Relaxed structures: MgTi3N

In MgTi3N, one Ti atom in 21 was replaced by Zr or Hf. All runs used one cell of 35 atoms, in which the atoms and the lattice relaxed.

MgTi3N (R-3m), relaxed in r2SCAN:
{"group": "R-3m", "cell": {"a": 5.91, "c": 7.235}, "sites": [["Mg", "3a", 0, 0, 0], ["N", "3b", 0, 0, 0.5], ["Ti", "9e", 0, 0.5, 0]]}

MgTi3N (R-3m), relaxed in PBEsol:
{"group": "R-3m", "cell": {"a": 5.869, "c": 7.185}, "sites": [["Mg", "3a", 0, 0, 0], ["N", "3b", 0, 0, 0.5], ["Ti", "9e", 0, 0.5, 0]]}

MgTi3N (started in R-3m), relaxed in HSE06:
{"group": "Pm-3m", "cell": {"a": 4.155}, "sites": [["Mg", "1a", 0, 0, 0], ["N", "1b", 0.5, 0.5, 0.5], ["Ti", "3c", 0, 0.5, 0.5]]}

Zr substituting for Ti in MgTi3N (R-3m), 1 in 21, relaxed in r2SCAN:
35
Lattice="4.2325 -4.1759 -4.1756 -4.2358 -0.0003 -8.3543 8.4695 4.1793 0.0012" pbc="T T T"
Zr -0.002 -2.088 -10.442
N 2.239 -2.089 -10.442
Ti 4.297 -2.088 -10.445
Ti 2.159 0.005 -10.447
Ti 6.306 -0.001 -10.435
Ti 2.116 2.09 -8.353
Ti 2.165 -2.088 -8.346
Ti 6.332 -2.086 -8.347
Mg 0.018 0.012 -8.345
Mg 4.233 0.005 -8.331
Mg 8.467 -0.017 -8.334
Ti 6.314 2.096 -8.345
Ti 0.003 -2.086 -6.299
N 2.115 -2.088 -6.265
N 6.341 -2.085 -6.263
Ti -2.08 -0.006 -6.269
Ti 2.125 0.001 -6.26
Ti 6.35 0.002 -6.264
Ti 10.576 0.003 -6.268
N 2.154 2.09 -6.261
Ti 4.247 2.119 -6.254
N 6.36 2.089 -6.265
Ti 4.227 -2.089 -6.23
Ti 2.066 -2.087 -4.183
Ti 6.386 -2.092 -4.183
Mg -0.001 0 -4.177
Mg 4.234 0.021 -4.194
Mg 8.467 -0.001 -4.197
Ti 6.368 2.09 -4.181
Ti 2.078 0.006 -2.085
Ti 4.221 2.061 -2.099
N 6.313 2.09 -2.091
Ti 8.404 2.092 -2.083
N 10.462 2.093 -2.086
Mg 8.45 4.168 -0.007

Zr substituting for Ti in MgTi3N (R-3m), 1 in 21, relaxed in PBEsol:
35
Lattice="4.199 -4.1485 -4.1484 -4.2024 -0.0001 -8.3001 8.4026 4.152 0.0012" pbc="T T T"
Zr -0.003 -2.074 -10.374
N 2.216 -2.074 -10.374
Ti 4.261 -2.073 -10.376
Ti 2.139 0.005 -10.378
Ti 6.258 -0.001 -10.368
Ti 2.146 -2.074 -8.292
Ti 6.285 -2.072 -8.294
Mg 0.016 0.014 -8.289
Mg 4.2 0.005 -8.277
Mg 8.4 -0.018 -8.278
Ti 2.099 2.076 -8.299
Ti 6.265 2.082 -8.291
Ti 0.003 -2.072 -6.256
N 2.099 -2.074 -6.224
Ti 4.194 -2.075 -6.192
N 6.29 -2.071 -6.223
Ti -2.063 -0.005 -6.228
Ti 2.108 0.001 -6.22
Ti 6.3 0.002 -6.223
Ti 10.492 0.004 -6.227
N 2.138 2.076 -6.221
Ti 4.215 2.105 -6.215
N 6.31 2.076 -6.223
Ti 2.051 -2.073 -4.156
Ti 6.335 -2.078 -4.155
Mg 4.2 0.022 -4.168
Mg 8.4 0 -4.169
Ti 6.315 2.077 -4.153
Mg -0.001 0 -4.15
Ti 2.062 0.006 -2.072
Ti 4.186 2.048 -2.083
N 6.263 2.077 -2.077
Ti 8.338 2.077 -2.071
N 10.384 2.079 -2.073
Mg 8.385 4.139 -0.01

Zr substituting for Ti in MgTi3N (R-3m), 1 in 21, relaxed in HSE06:
35
Lattice="4.2074 -4.1542 -4.1534 -4.2094 0.0007 -8.3094 8.4174 4.1564 0.0003" pbc="T T T"
Zr -0.001 -2.076 -10.386
N 2.231 -2.077 -10.386
Ti 4.278 -2.076 -10.39
Ti 2.146 0.006 -10.391
Ti 6.268 -0.002 -10.38
Ti 2.154 -2.078 -8.301
Ti 6.293 -2.075 -8.302
Mg 0.019 0.011 -8.301
Mg 4.208 0.005 -8.286
Mg 8.416 -0.017 -8.29
Ti 2.104 2.079 -8.309
Ti 6.275 2.086 -8.3
Ti 0.004 -2.075 -6.267
N 2.103 -2.076 -6.231
Ti 4.203 -2.078 -6.195
N 6.304 -2.075 -6.23
Ti -2.067 -0.005 -6.236
Ti 2.112 0 -6.227
Ti 6.312 0.002 -6.231
Ti 10.512 0.003 -6.235
N 2.144 2.078 -6.227
Ti 4.222 2.11 -6.22
N 6.32 2.078 -6.233
Ti 2.053 -2.075 -4.161
Ti 6.349 -2.083 -4.162
Mg 0 0.001 -4.154
Mg 4.208 0.02 -4.172
Mg 8.416 -0.001 -4.176
Ti 6.331 2.078 -4.16
Ti 2.066 0.007 -2.073
Ti 4.194 2.048 -2.089
N 6.272 2.079 -2.082
Ti 8.346 2.08 -2.072
N 10.393 2.081 -2.076
Mg 8.398 4.146 -0.008

Hf substituting for Ti in MgTi3N (R-3m), 1 in 21, relaxed in r2SCAN:
35
Lattice="4.2177 -4.1788 -4.1785 -4.2204 -0.0003 -8.3595 8.4391 4.1815 0.001" pbc="T T T"
Ti 4.262 -2.091 -10.452
Ti 2.147 0.006 -10.452
Hf -0.002 -2.089 -10.448
N 2.194 -2.09 -10.449
Ti 6.289 -0.003 -10.444
Ti 2.151 -2.09 -8.351
Ti 6.312 -2.088 -8.355
Mg 0.013 0.01 -8.352
Ti 2.109 2.091 -8.359
Mg 4.218 0.004 -8.341
Mg 8.437 -0.014 -8.343
Ti 6.296 2.094 -8.35
Ti 0.002 -2.089 -6.295
N 2.108 -2.089 -6.269
N 6.321 -2.086 -6.27
Ti -2.077 -0.007 -6.271
Ti 2.115 0.001 -6.266
Ti 6.328 0.002 -6.268
Ti 10.541 0.003 -6.271
N 2.136 2.089 -6.267
Ti 4.227 2.111 -6.259
N 6.335 2.089 -6.267
Ti 4.214 -2.089 -6.242
Ti 2.066 -2.089 -4.186
Ti 6.36 -2.091 -4.187
Mg -0.001 0 -4.179
Mg 4.219 0.017 -4.193
Mg 8.438 -0.001 -4.195
Ti 6.343 2.091 -4.182
Ti 2.076 0.008 -2.088
Ti 4.21 2.071 -2.099
N 6.302 2.093 -2.091
Ti 8.393 2.094 -2.085
N 10.461 2.093 -2.088
Mg 8.425 4.172 -0.006

Hf substituting for Ti in MgTi3N (R-3m), 1 in 21, relaxed in PBEsol:
35
Lattice="4.1875 -4.1504 -4.1503 -4.1906 -0.0001 -8.3036 8.3791 4.1535 0.001" pbc="T T T"
Hf -0.002 -2.075 -10.378
N 2.18 -2.075 -10.378
Ti 4.234 -2.075 -10.38
Ti 2.129 0.006 -10.382
Ti 6.245 -0.002 -10.374
Ti 2.134 -2.075 -8.296
Ti 6.269 -2.073 -8.299
Mg 0.013 0.012 -8.294
Mg 4.188 0.004 -8.285
Mg 8.377 -0.016 -8.285
Ti 2.094 2.077 -8.303
Ti 6.252 2.081 -8.294
Ti 0.002 -2.075 -6.252
N 2.093 -2.075 -6.227
Ti 4.184 -2.075 -6.201
N 6.275 -2.072 -6.227
Ti -2.063 -0.006 -6.229
Ti 2.1 0.001 -6.224
Ti 6.283 0.002 -6.226
Ti 10.465 0.003 -6.228
N 2.122 2.076 -6.225
Ti 4.199 2.098 -6.218
N 6.29 2.076 -6.225
Ti 2.052 -2.074 -4.157
Ti 6.313 -2.077 -4.158
Mg -0.001 0 -4.151
Mg 4.189 0.02 -4.167
Mg 8.378 0 -4.167
Ti 6.296 2.077 -4.153
Ti 2.061 0.007 -2.074
Ti 4.179 2.056 -2.083
N 6.256 2.079 -2.077
Ti 8.331 2.079 -2.072
N 10.385 2.079 -2.074
Mg 8.365 4.142 -0.008

Hf substituting for Ti in MgTi3N (R-3m), 1 in 21, relaxed in HSE06:
35
Lattice="4.1966 -4.1566 -4.156 -4.1981 0.0001 -8.3137 8.3953 4.1583 0.0004" pbc="T T T"
Hf -0.001 -2.078 -10.392
N 2.194 -2.079 -10.392
Ti 4.25 -2.08 -10.395
Ti 2.139 0.007 -10.396
Ti 6.254 -0.004 -10.387
Ti 2.144 -2.079 -8.305
Ti 6.279 -2.077 -8.309
Mg 0.015 0.011 -8.306
Mg 4.197 0.004 -8.295
Mg 8.394 -0.016 -8.297
Ti 2.098 2.08 -8.313
Ti 6.26 2.084 -8.304
Ti 0.003 -2.078 -6.264
N 2.098 -2.078 -6.235
Ti 4.193 -2.078 -6.206
N 6.289 -2.075 -6.236
Ti -2.063 -0.007 -6.237
Ti 2.105 0 -6.232
Ti 6.296 0.001 -6.234
Ti 10.487 0.002 -6.237
N 2.129 2.077 -6.232
Ti 4.207 2.103 -6.224
N 6.302 2.077 -6.233
Ti 2.052 -2.077 -4.164
Ti 6.331 -2.081 -4.165
Mg 0 0 -4.157
Mg 4.197 0.019 -4.172
Mg 8.395 -0.001 -4.174
Ti 6.313 2.079 -4.16
Ti 2.063 0.008 -2.076
Ti 4.187 2.056 -2.089
N 6.266 2.082 -2.081
Ti 8.342 2.082 -2.074
N 10.397 2.081 -2.077
Mg 8.38 4.148 -0.007
